Relaxed structures: TiS2

In TiS2, one Ti atom in 8 was replaced by Zr or Nb. All runs used one cell of 24 atoms, in which the atoms and the lattice relaxed.

TiS2 (I41/amd), relaxed in r2SCAN (our DFT code):
{"group": "I4_1/amd", "origin": 2, "cell": {"a": 6.947, "c": 9.783}, "sites": [["S", "16h", 0, 0.0058, 0.7521], ["Ti", "8c", 0, 0, 0]]}

TiS2 (I41/amd), relaxed in vdW-DF3-opt1 (Quantum ESPRESSO):
{"group": "I4_1/amd", "origin": 2, "cell": {"a": 6.83, "c": 9.617}, "sites": [["S", "16h", 0, 0.0001, 0.7494], ["Ti", "8c", 0, 0, 0]]}

TiS2 (I41/amd), relaxed in r2SCAN+rVV10 (our DFT code):
{"group": "I4_1/amd", "origin": 2, "cell": {"a": 6.903, "c": 9.716}, "sites": [["S", "16h", 0, 0.0037, 0.751], ["Ti", "8c", 0, 0, 0]]}

TiS2 (I41/amd), relaxed in HSE06 (our DFT code):
{"group": "I4_1/amd", "origin": 2, "cell": {"a": 6.942, "c": 9.816}, "sites": [["S", "16h", 0, 0.0069, 0.7534], ["Ti", "8c", 0, 0, 0]]}

TiS2 (I41/amd), relaxed in HISS+SOC (our DFT code):
{"group": "I4_1/amd", "origin": 2, "cell": {"a": 6.923, "c": 9.802}, "sites": [["S", "16h", 0, 0.0072, 0.7538], ["Ti", "8c", 0, 0, 0]]}

Zr substituting for Ti in TiS2 (I41/amd), 1 in 8, relaxed in r2SCAN (our DFT code):
{"group": "P2/m", "cell": {"a": 7.064, "b": 6.954, "c": 9.865, "beta": 91.25}, "sites": [["S", "2m", 0.0142, 0, 0.7414], ["S", "2m", 0.495, 0, 0.7532], ["S", "2n", 0.014, 0.5, 0.7452], ["S", "2n", 0.4963, 0.5, 0.7451], ["S", "4o", 0.2504, 0.2581, 0.5009], ["S", "4o", 0.261, 0.2511, 0.9936], ["Ti", "1d", 0.5, 0, 0], ["Ti", "1f", 0, 0.5, 0.5], ["Ti", "1h", 0.5, 0.5, 0.5], ["Ti", "4o", 0.2555, 0.2501, 0.7459], ["Zr", "1a", 0, 0, 0]]}

Zr substituting for Ti in TiS2 (I41/amd), 1 in 8, relaxed in PBEsol (our DFT code):
{"group": "P2/m", "cell": {"a": 6.942, "b": 6.829, "c": 9.663, "beta": 91.32}, "sites": [["S", "2m", 0.0096, 0, 0.7382], ["S", "2m", 0.4993, 0, 0.7504], ["S", "2n", 0.0099, 0.5, 0.7479], ["S", "2n", 0.4992, 0.5, 0.2517], ["S", "4o", 0.2503, 0.2536, 0.4976], ["S", "4o", 0.2613, 0.2561, 0.9962], ["Ti", "1d", 0.5, 0, 0], ["Ti", "1f", 0, 0.5, 0.5], ["Ti", "1h", 0.5, 0.5, 0.5], ["Ti", "4o", 0.2555, 0.2502, 0.7457], ["Zr", "1a", 0, 0, 0]]}

Zr substituting for Ti in TiS2 (I41/amd), 1 in 8, relaxed in vdW-DF3-opt1 (Quantum ESPRESSO):
{"group": "P2/m", "cell": {"a": 6.957, "b": 6.85, "c": 9.692, "beta": 91.24}, "sites": [["S", "2m", 0.0091, 0, 0.7383], ["S", "2m", 0.4995, 0, 0.7502], ["S", "2n", 0.0092, 0.5, 0.7481], ["S", "2n", 0.499, 0.5, 0.2517], ["S", "4o", 0.2504, 0.2533, 0.4977], ["S", "4o", 0.2611, 0.2563, 0.9965], ["Ti", "1d", 0.5, 0, 0], ["Ti", "1f", 0, 0.5, 0.5], ["Ti", "1h", 0.5, 0.5, 0.5], ["Ti", "4o", 0.2554, 0.2503, 0.7458], ["Zr", "1a", 0, 0, 0]]}

Zr substituting for Ti in TiS2 (I41/amd), 1 in 8, relaxed in r2SCAN+rVV10 (our DFT code):
{"group": "P2/m", "cell": {"a": 7.017, "b": 6.911, "c": 9.797, "beta": 91.22}, "sites": [["S", "2m", 0.012, 0, 0.7402], ["S", "2m", 0.4971, 0, 0.752], ["S", "2n", 0.0118, 0.5, 0.7464], ["S", "2n", 0.4984, 0.5, 0.7463], ["S", "4o", 0.2504, 0.256, 0.4996], ["S", "4o", 0.261, 0.2533, 0.9948], ["Ti", "1d", 0.5, 0, 0], ["Ti", "1f", 0, 0.5, 0.5], ["Ti", "1h", 0.5, 0.5, 0.5], ["Ti", "4o", 0.2554, 0.2502, 0.7459], ["Zr", "1a", 0, 0, 0]]}

Zr substituting for Ti in TiS2 (I41/amd), 1 in 8, relaxed in HSE06 (our DFT code):
{"group": "P2/m", "cell": {"a": 7.039, "b": 6.969, "c": 9.897, "beta": 90.82}, "sites": [["S", "2m", 0.0166, 0, 0.7422], ["S", "2m", 0.4949, 0, 0.7545], ["S", "2n", 0.0155, 0.5, 0.7444], ["S", "2n", 0.4958, 0.5, 0.7433], ["S", "4o", 0.2503, 0.2594, 0.5021], ["S", "4o", 0.2612, 0.2499, 0.9919], ["Ti", "1d", 0.5, 0, 0], ["Ti", "1f", 0, 0.5, 0.5], ["Ti", "1h", 0.5, 0.5, 0.5], ["Ti", "4o", 0.2558, 0.25, 0.7459], ["Zr", "1a", 0, 0, 0]]}

Zr substituting for Ti in TiS2 (I41/amd), 1 in 8, relaxed in HISS+SOC (our DFT code):
{"group": "P2/m", "cell": {"a": 7.025, "b": 6.949, "c": 9.885, "beta": 90.87}, "sites": [["S", "2m", 0.0171, 0, 0.7424], ["S", "2m", 0.4946, 0, 0.7549], ["S", "2n", 0.016, 0.5, 0.7439], ["S", "2n", 0.4956, 0.5, 0.743], ["S", "4o", 0.2504, 0.2597, 0.5025], ["S", "4o", 0.2615, 0.2497, 0.9915], ["Ti", "1d", 0.5, 0, 0], ["Ti", "1f", 0, 0.5, 0.5], ["Ti", "1h", 0.5, 0.5, 0.5], ["Ti", "4o", 0.256, 0.25, 0.7459], ["Zr", "1a", 0, 0, 0]]}

Nb substituting for Ti in TiS2 (I41/amd), 1 in 8, relaxed in r2SCAN (our DFT code):
{"group": "P2/m", "cell": {"a": 6.944, "b": 6.962, "c": 9.808, "beta": 90.02}, "sites": [["Nb", "1d", 0.5, 0, 0], ["S", "2m", 0.0063, 0, 0.753], ["S", "2m", 0.4959, 0, 0.7497], ["S", "2n", 0.0052, 0.5, 0.7474], ["S", "2n", 0.4936, 0.5, 0.7472], ["S", "4o", 0.2478, 0.2478, 0.9971], ["S", "4o", 0.2499, 0.2556, 0.502], ["Ti", "1a", 0, 0, 0], ["Ti", "1f", 0, 0.5, 0.5], ["Ti", "1h", 0.5, 0.5, 0.5], ["Ti", "4o", 0.2486, 0.2516, 0.7469]]}

Nb substituting for Ti in TiS2 (I41/amd), 1 in 8, relaxed in vdW-DF3-opt1 (Quantum ESPRESSO):
{"group": "P2/m", "cell": {"a": 6.812, "b": 6.854, "c": 9.604, "beta": 90.08}, "sites": [["Nb", "1d", 0.5, 0, 0], ["S", "2m", 0.0003, 0, 0.2508], ["S", "2m", 0.4985, 0, 0.2549], ["S", "2n", 0.0009, 0.5, 0.2489], ["S", "2n", 0.4995, 0.5, 0.7511], ["S", "4o", 0.247, 0.2544, 0.0008], ["S", "4o", 0.2499, 0.25, 0.4984], ["Ti", "1a", 0, 0, 0], ["Ti", "1f", 0, 0.5, 0.5], ["Ti", "1h", 0.5, 0.5, 0.5], ["Ti", "4o", 0.2487, 0.251, 0.7477]]}

Nb substituting for Ti in TiS2 (I41/amd), 1 in 8, relaxed in r2SCAN+rVV10 (our DFT code):
{"group": "P2/m", "cell": {"a": 6.899, "b": 6.912, "c": 9.738, "beta": 90.02}, "sites": [["Nb", "1d", 0.5, 0, 0], ["S", "2m", 0.0037, 0, 0.7518], ["S", "2m", 0.4979, 0, 0.7483], ["S", "2n", 0.0027, 0.5, 0.7486], ["S", "2n", 0.4958, 0.5, 0.7485], ["S", "4o", 0.2476, 0.2505, 0.9984], ["S", "4o", 0.2499, 0.2533, 0.5008], ["Ti", "1a", 0, 0, 0], ["Ti", "1f", 0, 0.5, 0.5], ["Ti", "1h", 0.5, 0.5, 0.5], ["Ti", "4o", 0.2484, 0.2515, 0.7472]]}
